Relaxed structures: Al2C

In Al2C, every Al atom was replaced by Zn or Ga. Each began in the structure of Al2C, and the atoms and the lattice relaxed within its symmetry.

Al2C (P-3m1), relaxed in LDA (VASP):
{"group": "P-3m1", "cell": {"a": 3.062, "c": 4.437}, "sites": [["Al", "2d", "1/3", "2/3", 0.2326], ["C", "1a", 0, 0, 0]]}

Al2C (P-3m1), relaxed in r2SCAN-L (VASP):
{"group": "P-3m1", "cell": {"a": 3.071, "c": 4.454}, "sites": [["Al", "2d", "1/3", "2/3", 0.2323], ["C", "1a", 0, 0, 0]]}

Al2C (P-3m1), relaxed in HSE06 (our DFT code):
{"group": "P-3m1", "cell": {"a": 3.065, "c": 4.527}, "sites": [["Al", "2d", "1/3", "2/3", 0.2289], ["C", "1a", 0, 0, 0]]}

Zn2C (P-3m1), unstable to distortion according to a learned potential, relaxed in PBEsol (our DFT code):
{"group": "P-3m1", "cell": {"a": 3.32, "c": 3.873}, "sites": [["C", "1a", 0, 0, 0], ["Zn", "2d", "1/3", "2/3", 0.2334]]}

Zn2C (P-3m1), unstable to distortion according to a learned potential, relaxed in LDA (VASP):
{"group": "P-3m1", "cell": {"a": 3.29, "c": 3.815}, "sites": [["C", "1a", 0, 0, 0], ["Zn", "2d", "1/3", "2/3", 0.2358]]}

Zn2C (P-3m1), unstable to distortion according to a learned potential, relaxed in r2SCAN-L (VASP):
{"group": "P-3m1", "cell": {"a": 3.351, "c": 3.963}, "sites": [["C", "1a", 0, 0, 0], ["Zn", "2d", "1/3", "2/3", 0.2292]]}

Zn2C (P-3m1), unstable to distortion according to a learned potential, relaxed in HSE06 (our DFT code):
{"group": "P-3m1", "cell": {"a": 3.405, "c": 4.085}, "sites": [["C", "1a", 0, 0, 0], ["Zn", "2d", "1/3", "2/3", 0.204]]}

Ga2C (P-3m1), unstable to distortion according to a learned potential, relaxed in r2SCAN (our DFT code):
{"group": "P-3m1", "cell": {"a": 3.203, "c": 4.342}, "sites": [["C", "1a", 0, 0, 0], ["Ga", "2d", "1/3", "2/3", 0.2467]]}

Ga2C (P-3m1), unstable to distortion according to a learned potential, relaxed in PBEsol (our DFT code):
{"group": "P-3m1", "cell": {"a": 3.199, "c": 4.308}, "sites": [["C", "1a", 0, 0, 0], ["Ga", "2d", "1/3", "2/3", 0.2484]]}

Ga2C (P-3m1), unstable to distortion according to a learned potential, relaxed in LDA (VASP):
{"group": "P-3m1", "cell": {"a": 3.174, "c": 4.252}, "sites": [["C", "1a", 0, 0, 0], ["Ga", "2d", "1/3", "2/3", 0.2493]]}

Ga2C (P-3m1), unstable to distortion according to a learned potential, relaxed in r2SCAN-L (VASP):
{"group": "P-3m1", "cell": {"a": 3.214, "c": 4.345}, "sites": [["C", "1a", 0, 0, 0], ["Ga", "2d", "1/3", "2/3", 0.2476]]}

Ga2C (P-3m1), unstable to distortion according to a learned potential, relaxed in HSE06 (our DFT code):
{"group": "P-3m1", "cell": {"a": 3.19, "c": 4.401}, "sites": [["C", "1a", 0, 0, 0], ["Ga", "2d", "1/3", "2/3", 0.2436]]}

Ga2C (P-3m1), held on the lattice of Al2C, relaxed in r2SCAN (our DFT code):
{"group": "P-3m1", "cell": {"a": 3.075, "c": 4.486}, "sites": [["C", "1a", 0, 0, 0], ["Ga", "2d", "1/3", "2/3", 0.2486]]}

Ga2C (P-3m1), held on the lattice of Al2C, relaxed in PBEsol (our DFT code):
{"group": "P-3m1", "cell": {"a": 3.078, "c": 4.468}, "sites": [["C", "1a", 0, 0, 0], ["Ga", "2d", "1/3", "2/3", 0.2499]]}

Ga2C (P-3m1), held on the lattice of Al2C, relaxed in LDA (VASP):
{"group": "P-3m1", "cell": {"a": 3.062, "c": 4.437}, "sites": [["C", "1a", 0, 0, 0], ["Ga", "2d", "1/3", "2/3", 0.2497]]}

Ga2C (P-3m1), held on the lattice of Al2C, relaxed in r2SCAN-L (VASP):
{"group": "P-3m1", "cell": {"a": 3.071, "c": 4.454}, "sites": [["C", "1a", 0, 0, 0], ["Ga", "2d", "1/3", "2/3", 0.2511]]}

Ga2C (P-3m1), held on the lattice of Al2C, relaxed in HSE06 (our DFT code):
{"group": "P-3m1", "cell": {"a": 3.065, "c": 4.527}, "sites": [["C", "1a", 0, 0, 0], ["Ga", "2d", "1/3", "2/3", 0.2438]]}
